Relaxed structures: LiCoPO4

The crystal structure of LiCoPO4 was changed from Pnma to R-3 or I-4. The composition was held, and the atoms and the lattice relaxed within each structure's symmetry.

LiCoPO4 (Pnma), spin-polarized, relaxed in rev-vdW-DF2 (VASP):
{"group": "Pnma", "cell": {"a": 9.062, "b": 6.265, "c": 4.857}, "sites": [["Co", "4b", 0, 0, 0.5], ["Li", "4c", 0.1614, 0.25, 0.0253], ["O", "4c", 0.1395, 0.75, 0.7143], ["O", "4c", 0.149, 0.25, 0.5861], ["O", "8d", 0.1178, 0.5454, 0.1616], ["P", "4c", 0.1792, 0.75, 0.027]]}

LiCoPO4 (R-3), spin-polarized, unstable to distortion according to a learned potential, relaxed in rev-vdW-DF2 (VASP):
{"group": "R-3", "cell": {"a": 5.01, "c": 22.876}, "sites": [["Co", "6c", 0, 0, 0.2301], ["Li", "6c", 0, 0, 0.3613], ["O", "6c", 0, 0, 0.1483], ["O", "18f", 0.0177, 0.7149, 0.941], ["P", "6c", 0, 0, 0.0817]]}

LiCoPO4 (I-4), spin-polarized, relaxed in rev-vdW-DF2 (VASP):
{"group": "I-4", "cell": {"a": 4.751, "c": 7.385}, "sites": [["Co", "2a", 0, 0, 0], ["Li", "2b", 0, 0, 0.5], ["O", "8g", 0.1897, 0.6921, 0.8691], ["P", "2d", 0, 0.5, 0.75]]}
